Crystal record: Co3MnFeSi3 (P-31m)

The starting structure is that of Mn4FeGe3 (P-31m), with the Mn on one of its sites replaced by Co, and Ge replaced by Si.

VASP relaxed the atoms and the lattice in PBE, with PBE PAW potentials (Si, Mn_pv, Fe_pv, Co), a 520 eV cutoff, Gaussian smearing of 0.1 eV and 5×5×6 k-points along the computed cell's own vectors. The spins are collinear and spin–orbit coupling is left out, so no moment has an orbital part. An atom's moment is the part within a sphere round it, so the atoms' moments needn't add up to the cell's. In a test, such moments on V to Ni lay typically 0.2 to 0.4 μB from measured ordered moments. In a test, a search of spin orders like the one below ended with antiparallel spins for three in four known antiferromagnets, and with parallel ones for seven in eight ferromagnets.

Computing times, on virtual CPUs of a shared server
Method | k-points | Work | Runs | Total CPU time
PBE (VASP) | 5×5×6 | 1 cell of 16 atoms, relaxed | 5 | 91 min
A total includes any relaxation, mostly from another method's geometry, and further runs for band edges, spin states, other properties or references, whose cells and meshes can differ.

The PBE formation energy is against the pure elements, each relaxed by the same method, and has no fitted corrections. In a test on known compounds, such values lay typically 0.05 eV per atom from measured enthalpies, and over 0.18 in one case of ten. It doesn't show whether the crystal is stable against other compounds.

The crystal is trigonal (P-31m). Its 16-atom cell in JSON:
{"lattice_angstrom": [[6.735, 0.0, 0.0], [-3.3675, 5.8327, 0.0], [0.0, 0.0, 4.7885]], "species": ["Si", "Si", "Si", "Si", "Si", "Si", "Mn", "Mn", "Fe", "Fe", "Co", "Co", "Co", "Co", "Co", "Co"], "fractional": [[0.3709, 0.3709, 0.2809], [0.6291, 0.0, 0.2809], [0.0, 0.6291, 0.2809], [0.6291, 0.6291, 0.7191], [0.3709, 0.0, 0.7191], [0.0, 0.3709, 0.7191], [0.3333, 0.6667, 0.0], [0.6667, 0.3333, 0.0], [0.6667, 0.3333, 0.5], [0.3333, 0.6667, 0.5], [0.7136, 0.7136, 0.2138], [0.2864, 0.0, 0.2138], [0.0, 0.2864, 0.2138], [0.2864, 0.2864, 0.7862], [0.7136, 0.0, 0.7862], [0.0, 0.7136, 0.7862]]}

Spin moments in μB, in the same order of atoms:
PBE: −0.04 −0.04 −0.04 −0.04 −0.04 −0.04 2.76 2.76 0.94 0.94 0.52 0.52 0.52 0.52 0.52 0.52

Net spin moment of the 16-atom cell: PBE gives 10.06 μB
Formation energy: PBE gives −0.387 eV/atom
Volume: PBE gives 11.76 Å³ per atom

In PBE the state given has parallel spins, and no gap or one of under 0.1 eV. Its spins started with sizes of 4 μB on Mn, 3 μB on Fe and 2.5 μB on Co. The crystal was first relaxed from a start with parallel spins, and two other patterns of signs were then tried at that geometry. The first state is the one given. The nearest other had antiparallel spins that cancel, and lay 37 meV per atom of Co, Fe or Mn above it. An order that wasn't tried may lie lower. The relaxation kept the symmetry of the atoms and their starting spins. Any distortions of under 0.02 Å were then averaged out.